Computed properties of FeIr3Ga4 (Im-3m)

This crystal was derived from CoGa (Pm-3m) by replacing 75% of the Co by Ir in an ordered pattern, then replacing Co by Fe.

Method
VASP relaxed the cell in r2SCAN, with PBE PAW potentials (Fe, Ga_d, Ir), a 500 eV cutoff, Gaussian smearing of 0.1 eV. A copy was also relaxed with the machine-learned potential PET-OMat-S and BEEF-vdW (VASP).

Computing times, on virtual CPUs of a shared Intel Xeon server
Method | k-points | One run
r2SCAN (VASP) | 9×9×9 | not given
r2SCAN (GPAW) | 9×9×9 | 2.7 min on 4 CPUs
BEEF-vdW (VASP) | 9×9×9 | not given
PET-OMat-S | n/a | under 1 s on 1 CPU
PBEsol+DMFT (w2dynamics) | 14×14×14 | not given
One run is the wall time to compute the 8-atom cell from scratch, at fixed geometry with those k-points, plus any analysis of its bands, orbitals and charges, which differs between methods. DMFT's k-points and times are for primitive cells, which can have fewer atoms, and one run covers its bands and all the iterations of its loop.

The properties listed below are for a state with no moment on Fe. BEEF-vdW is a GGA with nonlocal correlation for dispersion forces, fitted with surface chemistry in mind. The density of states is a broadened average over interpolated bands, and can be 20% or more from the value at the Fermi level itself.

Properties
Property | r2SCAN | PET-OMat-S | BEEF-vdW
Formation energy (eV/atom) | −0.315 | −0.306 | −0.300
Volume per atom (Å³) | 13.39 | 13.77 | 13.89
Bulk modulus (GPa) | n/a | 207 | n/a
Density of states at E_F (states/eV per atom) | 0.18 | n/a | 0.24

It has no band gap in r2SCAN, and the states at the Fermi level are mainly Ir d and Fe d. Dynamical mean-field theory (PBEsol+DMFT in w2dynamics; U = 6.6 eV and J = 0.82 eV on Fe d) describes the paramagnet at 600 K. Such results depend on U and J. The paramagnet is a Fermi liquid. It has a mass enhancement of 1.2 and no large unscreened d moment.

Stability
At 0 K, PET-OMat-S finds no imaginary vibration in a supercell of 64 atoms.

Structure
The crystal is cubic (Im-3m). Its primitive cell in fractional coordinates:
a, b, c = 5.182, 5.182, 5.182 Å; α, β, γ = 109.47°, 109.47°, 109.47°
Ir 0 0 0
Ir 0 0.5 0.5
Ir 0.5 0 0.5
Fe 0.5 0.5 0
Ga 0.5 0 0
Ga 0.5 0.5 0.5
Ga 0 0 0.5
Ga 0 0.5 0